Relaxed structures: GaAlN2

In GaAlN2, every Ga atom was replaced by Sc or In. Each began in the structure of GaAlN2, and the atoms and the lattice relaxed within its symmetry.

ScAlN2 (R3m), held on the lattice of GaAlN2, relaxed in PBE (GPAW):
{"group": "R3m", "cell": {"a": 3.186, "c": 15.62}, "sites": [["Al", "3a", 0, 0, 0.4998], ["N", "3a", 0, 0, 0.3817], ["N", "3a", 0, 0, 0.8684], ["Sc", "3a", 0, 0, 0.0002]]}
